Computed properties of TiPdCuIn (F-43m)

The starting structure is a calculated one from the Alexandria database (agm002383671).

r2SCAN: meta-GGA DFT (our DFT code), gave the structure
HSE06: hybrid DFT (our DFT code), at the r2SCAN geometry
PBEsol: plane-wave DFT (our DFT code), relaxed for itself
MACE-MPA-0: machine-learned potential, relaxed for itself

Computing times, on virtual CPUs of a shared AMD EPYC server
Method | k-points | One run
r2SCAN (our DFT code) | 11×11×11 | 39 s on 1 CPU
r2SCAN (VASP) | 11×11×11 | not given
PBEsol (our DFT code) | 11×11×11 | 21 s on 1 CPU
TASK (VASP) | 11×11×11 | not given
r2SCAN (our DFT code, second run) | 11×11×11 | 16 s on 1 CPU
HSE06 (our DFT code) | 10×10×10 | 39 s on 6 CPUs
MACE-MPA-0 | n/a | under 1 s on 1 CPU
One run is the wall time to compute the 4-atom cell from scratch, at fixed geometry with those k-points, plus any analysis of its bands, orbitals and charges, which differs between methods.

The Fermi velocity is from interpolated bands, which at times puts it 10 to 20% too low. HSE06 tends to make a metal's bands too wide and its moments too large, so a GGA is often nearer to measurement. The density of states is a broadened average over interpolated bands, and can be 20% or more from the value at the Fermi level itself.

The crystal is cubic (F-43m). Its primitive cell in POSCAR format:
TiPdCuIn
1.0
0 3.1549 3.1549
3.1549 0 3.1549
3.1549 3.1549 0
Ti Cu Pd In
1 1 1 1
Direct
0 0 0
0.25 0.25 0.25
0.75 0.75 0.75
0.5 0.5 0.5

Property | Method and value
Formation energy (eV/atom) | r2SCAN gives −0.407, PBEsol gives −0.393, MACE-MPA-0 gives −0.355
Volume per atom (Å³) | r2SCAN gives 15.70, PBEsol gives 15.42, MACE-MPA-0 gives 16.14
Bulk modulus (GPa) | PBEsol gives 150, MACE-MPA-0 gives 124
Density of states at E_F (states/eV per atom) | r2SCAN gives 0.49, HSE06 gives 0.35, PBEsol gives 0.51
Shear modulus (GPa) | PBEsol gives 36, MACE-MPA-0 gives 42
Highest phonon at Γ (cm⁻¹) | PBEsol gives 203, MACE-MPA-0 gives 170
Mean Fermi velocity (10⁵ m/s) | r2SCAN gives 3.6, HSE06 gives 4.3, PBEsol gives 3.3

It has no band gap in r2SCAN. It has none in HSE06 either.

At 0 K, PBEsol finds no imaginary vibration at the zone centre, though MACE-MPA-0 finds it unstable, with imaginary vibration in a supercell of 32 atoms (down to 27i cm⁻¹).